BaInBO3F2 (P63/m)

BaInBO3F2 was derived from BaAlBO3F2 (P63/m) by replacing Al by In.

How was it computed?
Structure relaxed by r2SCAN in our DFT code. Also run on that structure: the hybrid HSE06 (our DFT code).

Computing times, on virtual CPUs of a shared AMD EPYC server
Method | k-points | One run
r2SCAN (our DFT code) | 6×6×3 | 54 s on 1 CPU
r2SCAN-L (VASP) | 6×6×3 | not given
r2SCAN+D4 (our DFT code) | 6×6×3 | 33 s on 1 CPU
HSE03 (VASP) | 3×3×2 | not given
HSE06 (our DFT code) | 3×3×2 | 86 s on 1 CPU
HSE06+BSE (VASP) | 5×5×2 | not given
One run is the wall time to compute the 16-atom cell from scratch, at fixed geometry with those k-points, plus any analysis of its bands, orbitals and charges, which differs between methods. Semilocal runs correct the energies, forces and stresses of HSE06 (our DFT code) for a coarse k-mesh, and a single run's time leaves them out. The time of a method with +BSE in its name includes its semilocal bands and screening, but not the run whose gap it borrows.

For the thermal conductivity, force constants were fitted to randomly displaced supercells, with k-meshes of their own, for the phonons' Boltzmann equation with three-phonon, four-phonon and isotope scattering. The crystal is perfect, ordered and at its 0 K volume, and conduction and scattering by electrons are left out. With r2SCAN or PBEsol, half of about 90 measured crystals came within a fifth and nine in ten within a factor of 2, not counting the softest and most anharmonic, for which no value is given. Heat that tunnels between modes is added, by Wigner's formula. Where vibrations are sensitive to thermal motion, as here, PBEsol has typically come out a sixth too low. A random alloy can conduct several times less than an ordered one, and tens of times less if its masses differ widely. A learned potential lacks long-range dipole forces, and is typically 10 to 25% from DFT. The HSE06 k-mesh is coarse, which can put its gap about 0.05 eV off.

What does the calculation predict?
Property | Method and value
Band gap (eV) | r2SCAN gives 4.41, HSE06 gives 5.54
Formation energy (eV/atom) | r2SCAN gives −2.933
Volume per atom (Å³) | r2SCAN gives 13.32
Mean lattice thermal conductivity at 300 K (W/(m K)) | r2SCAN gives 1.32

In r2SCAN the gap is indirect; the valence edge is mainly O p; the conduction edge is mainly In s and Ba s. The machine-learned potential PET-MAD-S 1.6+D3(BJ) disagrees on the mean lattice thermal conductivity at 300 K, giving 1.70 W/(m K). Excitons were added by the Bethe-Salpeter equation (HSE06+BSE, in VASP), on PBEsol bands moved rigidly to the gap of HSE06. The equation's k-mesh and limited bands can put its refractive index 5% off, or 10% near the absorption edge. HSE06's gap is often 1 to 3 eV too narrow in a wide-gap crystal, and about 1 eV in a thin film, which puts the excitons too low by as much, and an index up to 15% too high. In HSE06+BSE, the mean refractive index at 589 nm is 1.82.

What is known of its stability?
At 0 K, r2SCAN finds no imaginary vibration at the zone centre.

Where are the atoms?
data_BaInBO3F2
_symmetry_space_group_name_H-M 'P63/m'
_symmetry_Int_Tables_number 176
_cell_length_a 5.021
_cell_length_b 5.021
_cell_length_c 9.762
_cell_angle_alpha 90
_cell_angle_beta 90
_cell_angle_gamma 120
loop_
_atom_site_label
_atom_site_fract_x
_atom_site_fract_y
_atom_site_fract_z
B1 0.6667 0.3333 0.25
O1 0.3672 0.0962 0.25
F1 0.3333 0.6667 0.0337
In1 0.3333 0.6667 0.25
Ba1 0 0 0